Relaxed structures: LaAl2P

In LaAl2P, every La atom was replaced by Na or Y. Each began in the structure of LaAl2P, and the atoms and the lattice relaxed within its symmetry.

YAl2P (P6222), held on the lattice of LaAl2P, relaxed in PBE (Quantum ESPRESSO):
{"group": "P6_222", "cell": {"a": 6.034, "c": 8.403}, "sites": [["Al", "6i", 0.1228, 0.2456, 0], ["P", "3d", 0, 0.5, "1/6"], ["Y", "3c", 0, 0.5, "2/3"]]}
